Computed properties of CaLa4ZnSe8 (I-4)

This crystal was derived from CaLa4CdSe8 (I-4; itself made from CaLa2S4 by substitution) by replacing Cd by Zn.

How was it computed?
PBE: plane-wave DFT (VASP), gave the structure
PET-OMat-S: machine-learned potential, relaxed for itself

Computing times, on virtual CPUs of a shared server
Method | k-points | One run
PBE (VASP) | 4×4×4 | 4.4 min on 4 CPUs
PET-OMat-S | n/a | under 1 s on 1 CPU
One run is the wall time to compute the 14-atom cell from scratch, at fixed geometry with those k-points, plus any analysis of its bands, orbitals and charges, which differs between methods.

A machine-learned potential finds that this structure, once disturbed, distorts and gains at least 55 meV per atom.

Where are the atoms?
The crystal is tetragonal, I-4 (No. 82), with a = 8.900 Å, c = 9.345 Å. Its sites are Ca 2c (0, 1/2, 1/4); Se 8g (0.313, 0.421, 0.182), 8g (0.296, 0.058, 0.048); Zn 2a (0, 0, 0); La 8g (0.244, 0.132, 0.367). Ca has 8 Se at 2.94 to 3.36 Å; La has 8 Se at 2.96 to 3.56 Å; Zn has 4 Se at 2.72 Å.

What is known of its stability?
At 0 K, PET-OMat-S finds it unstable, with imaginary vibration at the zone centre (down to 26i cm⁻¹).

What does the calculation predict?
Property | PBE | PET-OMat-S
Band gap (eV) | 1.00 | n/a
Formation energy (eV/atom) | −1.750 | −1.747
Volume per atom (Å³) | 26.44 | 26.44
Harmonic-mean electron mass (m_e) | 0.270 | n/a

In PBE the gap is direct; the valence edge is mainly Se p. PBEsol in the program GPAW has no result, as it didn't converge within the allowed steps.